Relaxed structures: SnCu

Biaxial strain was applied to SnCu in the (10-10) plane. Positive strain is tensile. The atoms and the rest of the lattice relaxed, so that the only stress is the imposed one.

SnCu (P63/mmc), relaxed in HSE03 (our DFT code):
{"group": "P6_3/mmc", "cell": {"a": 4.169, "c": 5.046}, "sites": [["Cu", "2a", 0, 0, 0], ["Sn", "2c", "1/3", "2/3", 0.25]]}

SnCu (P63/mmc), -2.4% biaxial strain in the (10-10) plane, relaxed in r2SCAN (our DFT code):
{"group": "Cmcm", "cell": {"a": 4.039, "b": 7.361, "c": 4.893}, "sites": [["Cu", "4a", 0, 0, 0], ["Sn", "4c", 0, 0.3257, 0.75]]}

SnCu (P63/mmc), -2.4% biaxial strain in the (10-10) plane, relaxed in PBEsol (our DFT code):
{"group": "Cmcm", "cell": {"a": 4.019, "b": 7.327, "c": 4.861}, "sites": [["Cu", "4a", 0, 0, 0], ["Sn", "4c", 0, 0.3262, 0.75]]}

SnCu (P63/mmc), -2.4% biaxial strain in the (10-10) plane, relaxed in TM (VASP):
{"group": "Cmcm", "cell": {"a": 3.996, "b": 7.312, "c": 4.844}, "sites": [["Cu", "4a", 0, 0, 0], ["Sn", "4c", 0, 0.3262, 0.75]]}

SnCu (P63/mmc), -2.4% biaxial strain in the (10-10) plane, relaxed in HSE03 (our DFT code):
{"group": "Cmcm", "cell": {"a": 4.069, "b": 7.414, "c": 4.925}, "sites": [["Cu", "4a", 0, 0, 0], ["Sn", "4c", 0, 0.3255, 0.75]]}

SnCu (P63/mmc), -2.4% biaxial strain in the (10-10) plane, relaxed in HSE06 (our DFT code):
{"group": "Cmcm", "cell": {"a": 4.063, "b": 7.403, "c": 4.918}, "sites": [["Cu", "4a", 0, 0, 0], ["Sn", "4c", 0, 0.3254, 0.75]]}

SnCu (P63/mmc), -1.2% biaxial strain in the (10-10) plane, relaxed in r2SCAN (our DFT code):
{"group": "Cmcm", "cell": {"a": 4.089, "b": 7.26, "c": 4.953}, "sites": [["Cu", "4a", 0, 0, 0], ["Sn", "4c", 0, 0.3296, 0.75]]}

SnCu (P63/mmc), -1.2% biaxial strain in the (10-10) plane, relaxed in PBEsol (our DFT code):
{"group": "Cmcm", "cell": {"a": 4.068, "b": 7.225, "c": 4.921}, "sites": [["Cu", "4a", 0, 0, 0], ["Sn", "4c", 0, 0.3298, 0.75]]}

SnCu (P63/mmc), -1.2% biaxial strain in the (10-10) plane, relaxed in TM (VASP):
{"group": "Cmcm", "cell": {"a": 4.045, "b": 7.204, "c": 4.904}, "sites": [["Cu", "4a", 0, 0, 0], ["Sn", "4c", 0, 0.3296, 0.75]]}

SnCu (P63/mmc), -1.2% biaxial strain in the (10-10) plane, relaxed in HSE03 (our DFT code):
{"group": "Cmcm", "cell": {"a": 4.119, "b": 7.306, "c": 4.985}, "sites": [["Cu", "4a", 0, 0, 0], ["Sn", "4c", 0, 0.3294, 0.75]]}

SnCu (P63/mmc), -1.2% biaxial strain in the (10-10) plane, relaxed in HSE06 (our DFT code):
{"group": "Cmcm", "cell": {"a": 4.113, "b": 7.294, "c": 4.979}, "sites": [["Cu", "4a", 0, 0, 0], ["Sn", "4c", 0, 0.3294, 0.75]]}

SnCu (P63/mmc), +1.2% biaxial strain in the (10-10) plane, relaxed in r2SCAN (our DFT code):
{"group": "Cmcm", "cell": {"a": 4.188, "b": 7.08, "c": 5.073}, "sites": [["Cu", "4a", 0, 0, 0], ["Sn", "4c", 0, 0.337, 0.75]]}

SnCu (P63/mmc), +1.2% biaxial strain in the (10-10) plane, relaxed in PBEsol (our DFT code):
{"group": "Cmcm", "cell": {"a": 4.167, "b": 7.048, "c": 5.04}, "sites": [["Cu", "4a", 0, 0, 0], ["Sn", "4c", 0, 0.3366, 0.75]]}

SnCu (P63/mmc), +1.2% biaxial strain in the (10-10) plane, relaxed in TM (VASP):
{"group": "Cmcm", "cell": {"a": 4.144, "b": 7.019, "c": 5.023}, "sites": [["Cu", "4a", 0, 0, 0], ["Sn", "4c", 0, 0.3367, 0.75]]}

SnCu (P63/mmc), +1.2% biaxial strain in the (10-10) plane, relaxed in HSE03 (our DFT code):
{"group": "Cmcm", "cell": {"a": 4.219, "b": 7.137, "c": 5.106}, "sites": [["Cu", "4a", 0, 0, 0], ["Sn", "4c", 0, 0.3374, 0.75]]}

SnCu (P63/mmc), +1.2% biaxial strain in the (10-10) plane, relaxed in HSE06 (our DFT code):
{"group": "Cmcm", "cell": {"a": 4.213, "b": 7.126, "c": 5.1}, "sites": [["Cu", "4a", 0, 0, 0], ["Sn", "4c", 0, 0.3374, 0.75]]}

SnCu (P63/mmc), +2.4% biaxial strain in the (10-10) plane, relaxed in r2SCAN (our DFT code):
{"group": "Cmcm", "cell": {"a": 4.238, "b": 6.994, "c": 5.133}, "sites": [["Cu", "4a", 0, 0, 0], ["Sn", "4c", 0, 0.3406, 0.75]]}

SnCu (P63/mmc), +2.4% biaxial strain in the (10-10) plane, relaxed in PBEsol (our DFT code):
{"group": "Cmcm", "cell": {"a": 4.217, "b": 6.959, "c": 5.1}, "sites": [["Cu", "4a", 0, 0, 0], ["Sn", "4c", 0, 0.3401, 0.75]]}

SnCu (P63/mmc), +2.4% biaxial strain in the (10-10) plane, relaxed in TM (VASP):
{"group": "Cmcm", "cell": {"a": 4.193, "b": 6.926, "c": 5.083}, "sites": [["Cu", "4a", 0, 0, 0], ["Sn", "4c", 0, 0.3405, 0.75]]}

SnCu (P63/mmc), +2.4% biaxial strain in the (10-10) plane, relaxed in HSE03 (our DFT code):
{"group": "Cmcm", "cell": {"a": 4.269, "b": 7.054, "c": 5.167}, "sites": [["Cu", "4a", 0, 0, 0], ["Sn", "4c", 0, 0.3412, 0.75]]}

SnCu (P63/mmc), +2.4% biaxial strain in the (10-10) plane, relaxed in HSE06 (our DFT code):
{"group": "Cmcm", "cell": {"a": 4.263, "b": 7.044, "c": 5.16}, "sites": [["Cu", "4a", 0, 0, 0], ["Sn", "4c", 0, 0.3413, 0.75]]}

SnCu (P63/mmc), +2.4% biaxial strain in the (10-10) plane, relaxed in optB88-vdW (CP2K):
{"group": "Cmcm", "cell": {"a": 4.379, "b": 7.242, "c": 5.296}, "sites": [["Cu", "4a", 0, 0, 0], ["Sn", "4c", 0, 0.3392, 0.75]]}

SnCu (P63/mmc), +2.4% biaxial strain in the (10-10) plane, other dimensions held, relaxed in r2SCAN (our DFT code):
{"group": "Cmcm", "cell": {"a": 4.238, "b": 7.168, "c": 5.133}, "sites": [["Cu", "4a", 0, 0, 0], ["Sn", "4c", 0, 0.3367, 0.75]]}

SnCu (P63/mmc), +2.4% biaxial strain in the (10-10) plane, other dimensions held, relaxed in PBEsol (our DFT code):
{"group": "Cmcm", "cell": {"a": 4.217, "b": 7.132, "c": 5.1}, "sites": [["Cu", "4a", 0, 0, 0], ["Sn", "4c", 0, 0.3365, 0.75]]}

SnCu (P63/mmc), +2.4% biaxial strain in the (10-10) plane, other dimensions held, relaxed in TM (VASP):
{"group": "Cmcm", "cell": {"a": 4.193, "b": 7.092, "c": 5.083}, "sites": [["Cu", "4a", 0, 0, 0], ["Sn", "4c", 0, 0.3371, 0.75]]}

SnCu (P63/mmc), +2.4% biaxial strain in the (10-10) plane, other dimensions held, relaxed in HSE03 (our DFT code):
{"group": "Cmcm", "cell": {"a": 4.269, "b": 7.221, "c": 5.167}, "sites": [["Cu", "4a", 0, 0, 0], ["Sn", "4c", 0, 0.3376, 0.75]]}

SnCu (P63/mmc), +2.4% biaxial strain in the (10-10) plane, other dimensions held, relaxed in HSE06 (our DFT code):
{"group": "Cmcm", "cell": {"a": 4.263, "b": 7.211, "c": 5.16}, "sites": [["Cu", "4a", 0, 0, 0], ["Sn", "4c", 0, 0.3376, 0.75]]}
